Tetragonal MnNiAgCd from first principles

This crystal was derived from MnNiAgGa (P4mm; itself made from MnZn by substitution) by replacing Ga by Cd.

GPAW relaxed the cell in PBE, with GPAW's PBE PAW data sets, plane waves to 600 eV, Gaussian smearing of 0.1 eV. That geometry also served for LAK (VASP).

Computing times, on virtual CPUs of a shared server
Method | k-points | One run
PBE (GPAW) | 13×13×6 | 86 s on 8 CPUs
LAK (VASP) | 13×13×6 | not given
One run is the wall time to compute the 4-atom cell from scratch, at fixed geometry with those k-points, plus any analysis of its bands, orbitals and charges, which differs between methods.

The cell's proportions changed by 37% as it relaxed. A machine-learned potential finds that this structure, once disturbed, distorts and gains at least 19 meV per atom. The density of states is a broadened average over interpolated bands, and can be 20% or more from the value at the Fermi level itself. The formation energy's elemental references include antiferromagnetic fcc Mn. The Fermi velocity is from interpolated bands, which at times puts it 10 to 20% too low. Bulk MnNiAgCd was computed with parallel spins. At its relaxed geometry under PBE, the lower of two antiparallel starts ends within 15 meV per magnetic atom, so the true order is left open.

data_MnNiAgCd
_symmetry_space_group_name_H-M 'P4mm'
_symmetry_Int_Tables_number 99
_cell_length_a 3.311
_cell_length_b 3.311
_cell_length_c 5.808
_cell_angle_alpha 90
_cell_angle_beta 90
_cell_angle_gamma 90
loop_
_atom_site_label
_atom_site_fract_x
_atom_site_fract_y
_atom_site_fract_z
Mn1 0 0 0.485
Ni1 0 0 0.0042
Cd1 0.5 0.5 0.7655
Ag1 0.5 0.5 0.2453

Formation energy (eV/atom): PBE gives 0.226
Spin moment per atom (μB): PBE gives 1.00, LAK gives 1.17
Volume per atom (Å³): PBE gives 15.92
Density of states at E_F (states/eV per atom): PBE gives 0.61, LAK gives 0.52
Mean Fermi velocity (10⁵ m/s): PBE gives 4.0, LAK gives 4.8

It has no band gap in PBE, and the states at the Fermi level are mainly Ni d and Mn d. The machine-learned potential MACE-MPA-0 has no result, as it relaxes the parent to another structure.

In PBE it is unstable against its elements.